Crystal record: RuCoB2 (P21/m)

RuCoB2 was built from FeCoB2 (P21/m; itself made from FeB by substitution) by replacing Fe by Ru.

How was it computed?
VASP relaxed the cell in PBEsol, with PBE PAW potentials (B, Co, Ru_pv), a 520 eV cutoff, Gaussian smearing of 0.1 eV. A copy was also relaxed with the machine-learned potential MACE-MPA-0.

Computing times, on virtual CPUs of a shared server
Method | k-points | One run
PBEsol (VASP) | 9×12×7 | 2 min on 6 CPUs
revTPSS (VASP) | 9×12×7 | 14 min on 4 CPUs
MACE-MPA-0 | n/a | under 1 s on 1 CPU
One run is the wall time to compute the 8-atom cell from scratch, at fixed geometry with those k-points, plus any analysis of its bands, orbitals and charges, which differs between methods.

The density of states is a broadened average over interpolated bands, and can be 20% or more from the value at the Fermi level itself. The properties listed below are for a state with no moment on Co.

Where are the atoms?
The crystal is monoclinic (P21/m). Its primitive cell in POSCAR format:
RuCoB2
1.0
-0.1221 0 -4.0123
0 -3.1446 0
-5.4641 0 -0.0988
B Ru Co
4 2 2
Direct
0.8865 0.75 0.0369
0.1135 0.25 0.9631
0.3696 0.25 0.4708
0.6304 0.75 0.5292
0.3772 0.75 0.1906
0.6228 0.25 0.8094
0.8759 0.25 0.3272
0.1241 0.75 0.6728

What does the calculation predict?
Method | Formation energy (eV/atom) | Volume per atom (Å³) | Bulk modulus (GPa) | Density of states at E_F (states/eV per atom)
PBEsol | −0.310 | 8.61 | n/a | 0.86
MACE-MPA-0 | −0.235 | 8.85 | 323 | n/a

It has no band gap in PBEsol, and the states at the Fermi level are mainly Co d and Ru d.

What is known of its stability?
At 0 K, MACE-MPA-0 finds it unstable, with imaginary vibration in a supercell of 64 atoms (down to 26i cm⁻¹).